Relaxed structures: TaC

In TaC, a fraction x of the Ta atoms was replaced by V. Every composition used one cell of 8 atoms with 4 of these sites, and the atoms and the lattice relaxed.

TaC (Fm-3m), relaxed in BEEF-vdW (VASP):
{"group": "Fm-3m", "cell": {"a": 4.478}, "sites": [["C", "4b", 0, 0, 0.5], ["Ta", "4a", 0, 0, 0]]}

Ta3VC4 (Pm-3m), relaxed in BEEF-vdW (VASP):
{"group": "Pm-3m", "cell": {"a": 4.42}, "sites": [["C", "1b", 0.5, 0.5, 0.5], ["C", "3d", 0, 0, 0.5], ["Ta", "3c", 0, 0.5, 0.5], ["V", "1a", 0, 0, 0]]}

Ta3VC4 (Pm-3m), relaxed in HSE06 (our DFT code):
{"group": "Pm-3m", "cell": {"a": 4.386}, "sites": [["C", "1b", 0.5, 0.5, 0.5], ["C", "3d", 0, 0, 0.5], ["Ta", "3c", 0, 0.5, 0.5], ["V", "1a", 0, 0, 0]]}

Ta3VC4 (Pm-3m), relaxed in HISS (our DFT code):
{"group": "Pm-3m", "cell": {"a": 4.371}, "sites": [["C", "1b", 0.5, 0.5, 0.5], ["C", "3d", 0, 0, 0.5], ["Ta", "3c", 0, 0.5, 0.5], ["V", "1a", 0, 0, 0]]}

TaVC2 (P4/mmm), relaxed in LDA (VASP):
{"group": "P4/mmm", "cell": {"a": 3.04, "c": 4.277}, "sites": [["C", "1b", 0, 0, 0.5], ["C", "1c", 0.5, 0.5, 0], ["Ta", "1d", 0.5, 0.5, 0.5], ["V", "1a", 0, 0, 0]]}

TaVC2 (P4/mmm), relaxed in BEEF-vdW (VASP):
{"group": "P4/mmm", "cell": {"a": 3.08, "c": 4.337}, "sites": [["C", "1b", 0, 0, 0.5], ["C", "1c", 0.5, 0.5, 0], ["Ta", "1d", 0.5, 0.5, 0.5], ["V", "1a", 0, 0, 0]]}

TaVC2 (P4/mmm), relaxed in HSE06 (our DFT code):
{"group": "P4/mmm", "cell": {"a": 3.05, "c": 4.303}, "sites": [["C", "1b", 0, 0, 0.5], ["C", "1c", 0.5, 0.5, 0], ["Ta", "1d", 0.5, 0.5, 0.5], ["V", "1a", 0, 0, 0]]}

TaVC2 (P4/mmm), relaxed in HISS (our DFT code):
{"group": "P4/mmm", "cell": {"a": 3.038, "c": 4.286}, "sites": [["C", "1b", 0, 0, 0.5], ["C", "1c", 0.5, 0.5, 0], ["Ta", "1d", 0.5, 0.5, 0.5], ["V", "1a", 0, 0, 0]]}

TaV3C4 (Pm-3m), relaxed in r2SCAN (our DFT code):
{"group": "Pm-3m", "cell": {"a": 4.248}, "sites": [["C", "1a", 0, 0, 0], ["C", "3c", 0, 0.5, 0.5], ["Ta", "1b", 0.5, 0.5, 0.5], ["V", "3d", 0, 0, 0.5]]}

TaV3C4 (Pm-3m), relaxed in BEEF-vdW (VASP):
{"group": "Pm-3m", "cell": {"a": 4.264}, "sites": [["C", "1a", 0, 0, 0], ["C", "3c", 0, 0.5, 0.5], ["Ta", "1b", 0.5, 0.5, 0.5], ["V", "3d", 0, 0, 0.5]]}

TaV3C4 (Pm-3m), relaxed in HSE06 (our DFT code):
{"group": "Pm-3m", "cell": {"a": 4.219}, "sites": [["C", "1a", 0, 0, 0], ["C", "3c", 0, 0.5, 0.5], ["Ta", "1b", 0.5, 0.5, 0.5], ["V", "3d", 0, 0, 0.5]]}

TaV3C4 (Pm-3m), relaxed in HISS (our DFT code):
{"group": "Pm-3m", "cell": {"a": 4.199}, "sites": [["C", "1a", 0, 0, 0], ["C", "3c", 0, 0.5, 0.5], ["Ta", "1b", 0.5, 0.5, 0.5], ["V", "3d", 0, 0, 0.5]]}

VC (Fm-3m), relaxed in BEEF-vdW (VASP):
{"group": "Fm-3m", "cell": {"a": 4.16}, "sites": [["C", "4b", 0, 0, 0.5], ["V", "4a", 0, 0, 0]]}
